Relaxed structures: V3Se2Te4

In V3Se2Te4, the spins of the V atoms were started parallel, alternating in sign from one plane of V to the next, or absent. The atoms, the lattice and the sizes of the moments relaxed in each state.

V3Se2Te4 (P3m1), spins ferromagnetic, unstable to distortion according to a learned potential, relaxed in r2SCAN+D3(BJ) (VASP):
{"group": "P3m1", "cell": {"a": 3.513, "c": 20.683}, "sites": [["Se", "1b", "1/3", "2/3", 0.2747], ["Se", "1b", "1/3", "2/3", 0.4231], ["Te", "1a", 0, 0, 0.5795], ["Te", "1a", 0, 0, 0.7493], ["Te", "1b", "1/3", "2/3", 0.0873], ["Te", "1b", "1/3", "2/3", 0.9172], ["V", "1a", 0, 0, 0.0022], ["V", "1a", 0, 0, 0.3489], ["V", "1b", "1/3", "2/3", 0.6642]]}

V3Se2Te4 (P3m1), spins ferromagnetic, unstable to distortion according to a learned potential, relaxed in rev-vdW-DF2 (VASP):
{"group": "P3m1", "cell": {"a": 3.489, "c": 20.492}, "sites": [["Se", "1b", "1/3", "2/3", 0.2728], ["Se", "1b", "1/3", "2/3", 0.4239], ["Te", "1a", 0, 0, 0.5787], ["Te", "1a", 0, 0, 0.7517], ["Te", "1b", "1/3", "2/3", 0.0886], ["Te", "1b", "1/3", "2/3", 0.9154], ["V", "1a", 0, 0, 0.0019], ["V", "1a", 0, 0, 0.3483], ["V", "1b", "1/3", "2/3", 0.6651]]}

V3Se2Te4 (P3m1), no spin, relaxed in r2SCAN+D3(BJ) (VASP):
{"group": "P3m1", "cell": {"a": 3.477, "c": 20.44}, "sites": [["Se", "1b", "1/3", "2/3", 0.273], ["Se", "1b", "1/3", "2/3", 0.4217], ["Te", "1a", 0, 0, 0.5788], ["Te", "1a", 0, 0, 0.7505], ["Te", "1b", "1/3", "2/3", 0.0896], ["Te", "1b", "1/3", "2/3", 0.9178], ["V", "1a", 0, 0, 0.0036], ["V", "1a", 0, 0, 0.3469], ["V", "1b", "1/3", "2/3", 0.6645]]}

V3Se2Te4 (P3m1), no spin, relaxed in rev-vdW-DF2 (VASP):
{"group": "P3m1", "cell": {"a": 3.478, "c": 20.217}, "sites": [["Se", "1b", "1/3", "2/3", 0.2711], ["Se", "1b", "1/3", "2/3", 0.4225], ["Te", "1a", 0, 0, 0.5769], ["Te", "1a", 0, 0, 0.7523], ["Te", "1b", "1/3", "2/3", 0.092], ["Te", "1b", "1/3", "2/3", 0.9166], ["V", "1a", 0, 0, 0.0043], ["V", "1a", 0, 0, 0.346], ["V", "1b", "1/3", "2/3", 0.6647]]}
